Relaxed structures: Cr2MoVN4

Films of Cr2MoVN4 with (11-20) faces were cut to different thicknesses. Each has the bulk's composition, and bare surfaces. The in-plane lattice was held at the bulk's, and all atoms relaxed.

The (11-20) surface of Cr2MoVN4 (P-6m2), 4.1 Å film, spin-polarized, relaxed in r2SCAN:
24
Lattice="10.5011 0 0 0 4.7881 0 0 0 15.7414" pbc="T T F"
Mo 5.251 2.495 6.547
N 3.862 3.898 6.526
N 6.639 3.898 6.526
N 1.362 0.915 6.564
N 9.139 0.915 6.564
V 0 2.217 6.612
Cr 2.578 2.391 6.634
Cr 7.923 2.391 6.634
Mo 5.251 0.004 7.871
V 0 0.086 7.871
N 3.889 1.55 7.871
N 6.612 1.55 7.871
N 1.267 3.254 7.871
N 9.234 3.254 7.871
Cr 2.576 4.76 7.871
Cr 7.925 4.76 7.871
V 0 2.217 9.129
Cr 2.578 2.391 9.108
Cr 7.923 2.391 9.108
N 1.362 0.915 9.178
N 9.139 0.915 9.178
Mo 5.251 2.495 9.195
N 3.862 3.898 9.215
N 6.639 3.898 9.215

The (11-20) surface of Cr2MoVN4 (P-6m2), 4.1 Å film, spin-polarized, relaxed in PBEsol (doubtful):
24
Lattice="10.4757 0 0 0 4.7484 0 0 0 15.7414" pbc="T T F"
N 3.809 3.842 6.534
N 6.667 3.842 6.534
N 1.37 0.934 6.59
N 9.106 0.934 6.59
V 0 2.234 6.645
Mo 5.238 2.452 6.559
Cr 2.594 2.366 6.746
Cr 7.882 2.366 6.746
V 0 0.09 7.871
N 3.892 1.507 7.871
N 6.584 1.507 7.871
N 1.264 3.249 7.871
N 9.212 3.249 7.871
Cr 2.562 4.748 7.871
Mo 5.238 4.69 7.871
Cr 7.913 4.748 7.871
Cr 2.594 2.366 8.996
Cr 7.882 2.366 8.996
V 0 2.234 9.096
N 1.37 0.934 9.152
N 9.106 0.934 9.152
Mo 5.238 2.452 9.182
N 3.809 3.842 9.208
N 6.667 3.842 9.208

The (11-20) surface of Cr2MoVN4 (P-6m2), 5.5 Å film, relaxed in r2SCAN:
32
Lattice="10.5011 0 0 0 4.7881 0 0 0 17.1121" pbc="T T F"
N 3.756 3.82 6.441
N 6.745 3.82 6.441
N 1.384 0.987 6.559
N 9.117 0.987 6.559
Mo 5.251 2.479 6.571
V 0 2.255 6.662
Cr 2.596 2.415 6.911
Cr 7.905 2.415 6.911
Cr 2.568 4.766 7.732
Cr 7.933 4.766 7.732
V 0 0.068 7.835
Mo 5.251 4.706 7.774
N 3.907 1.515 7.873
N 6.594 1.515 7.873
N 1.263 3.29 7.872
N 9.238 3.29 7.872
N 1.263 0.896 9.241
N 9.238 0.896 9.241
N 3.907 3.909 9.239
N 6.594 3.909 9.239
Mo 5.251 2.312 9.338
V 0 2.462 9.277
Cr 2.568 2.372 9.38
Cr 7.933 2.372 9.38
Cr 2.596 0.021 10.202
Cr 7.905 0.021 10.202
Mo 5.251 0.085 10.542
V 0 4.649 10.451
N 1.384 3.381 10.553
N 9.117 3.381 10.553
N 3.756 1.426 10.671
N 6.745 1.426 10.671

The (11-20) surface of Cr2MoVN4 (P-6m2), 5.5 Å film, relaxed in PBEsol:
32
Lattice="10.4757 0 0 0 4.7484 0 0 0 17.1121" pbc="T T F"
N 3.757 3.807 6.477
N 6.719 3.807 6.477
N 1.378 0.963 6.588
N 9.098 0.963 6.588
Mo 5.238 2.453 6.575
V 0 2.249 6.669
Cr 2.586 2.387 6.901
Cr 7.89 2.387 6.901
V 0 0.065 7.835
Cr 2.564 4.728 7.759
Mo 5.238 4.672 7.783
Cr 7.912 4.728 7.759
N 3.903 1.508 7.873
N 6.573 1.508 7.873
N 1.258 3.254 7.876
N 9.218 3.254 7.876
N 1.258 0.88 9.236
N 9.218 0.88 9.236
N 3.903 3.883 9.239
N 6.573 3.883 9.239
Mo 5.238 2.298 9.329
V 0 2.44 9.277
Cr 2.564 2.354 9.353
Cr 7.912 2.354 9.353
Cr 2.586 0.013 10.211
Cr 7.89 0.013 10.211
V 0 4.624 10.443
Mo 5.238 0.079 10.538
N 1.378 3.337 10.524
N 9.098 3.337 10.524
N 3.757 1.433 10.635
N 6.719 1.433 10.635

The (11-20) surface of Cr2MoVN4 (P-6m2), 6.9 Å film, spin-polarized, relaxed in r2SCAN (doubtful):
40
Lattice="10.5011 0 0 0 4.7881 0 0 0 18.4829" pbc="T T F"
Cr 2.564 2.403 6.332
Cr 7.937 2.403 6.332
N 3.873 3.945 6.43
N 6.628 3.945 6.43
N 1.35 0.896 6.498
N 9.152 0.896 6.498
Mo 5.251 2.477 6.467
V 0 2.21 6.595
Cr 2.575 4.776 7.689
Cr 7.926 4.776 7.689
V 0 0.013 7.838
N 3.893 1.594 7.795
N 6.608 1.594 7.795
N 1.305 3.205 7.802
N 9.196 3.205 7.802
Mo 5.251 4.779 7.765
N 1.315 0.789 9.241
N 9.186 0.789 9.241
V 0 2.405 9.241
Cr 2.571 2.391 9.241
Mo 5.251 2.359 9.241
Cr 7.93 2.391 9.241
N 3.895 3.991 9.241
N 6.607 3.991 9.241
V 0 0.013 10.645
N 3.893 1.594 10.688
N 6.608 1.594 10.688
N 1.305 3.205 10.681
N 9.196 3.205 10.681
Mo 5.251 4.779 10.718
Cr 2.575 4.776 10.794
Cr 7.926 4.776 10.794
V 0 2.21 11.887
N 1.35 0.896 11.985
N 9.152 0.896 11.985
Mo 5.251 2.477 12.016
N 3.873 3.945 12.053
N 6.628 3.945 12.053
Cr 2.564 2.403 12.151
Cr 7.937 2.403 12.151

The (11-20) surface of Cr2MoVN4 (P-6m2), 6.9 Å film, spin-polarized, relaxed in PBEsol (doubtful):
40
Lattice="10.4757 0 0 0 4.7484 0 0 0 18.4829" pbc="T T F"
Mo 5.238 2.465 6.503
N 3.806 3.852 6.483
N 6.669 3.852 6.483
N 1.359 0.917 6.585
N 9.116 0.917 6.585
V 0 2.219 6.641
Cr 2.569 2.384 6.77
Cr 7.907 2.384 6.77
Cr 2.572 4.73 7.747
Cr 7.903 4.73 7.747
N 3.888 1.549 7.846
N 6.588 1.549 7.846
Mo 5.238 4.712 7.805
V 0 0.054 7.867
N 1.277 3.21 7.872
N 9.199 3.21 7.872
N 1.311 0.799 9.241
N 9.164 0.799 9.241
Mo 5.238 2.344 9.241
V 0 2.384 9.241
Cr 2.573 2.387 9.241
Cr 7.903 2.387 9.241
N 3.859 3.948 9.241
N 6.616 3.948 9.241
V 0 0.054 10.616
N 3.888 1.549 10.637
N 6.588 1.549 10.637
N 1.277 3.21 10.61
N 9.199 3.21 10.61
Cr 2.572 4.73 10.735
Mo 5.238 4.712 10.677
Cr 7.903 4.73 10.735
Cr 2.569 2.384 11.713
Cr 7.907 2.384 11.713
V 0 2.219 11.842
N 1.359 0.917 11.898
N 9.116 0.917 11.898
Mo 5.238 2.465 11.979
N 3.806 3.852 11.999
N 6.669 3.852 11.999
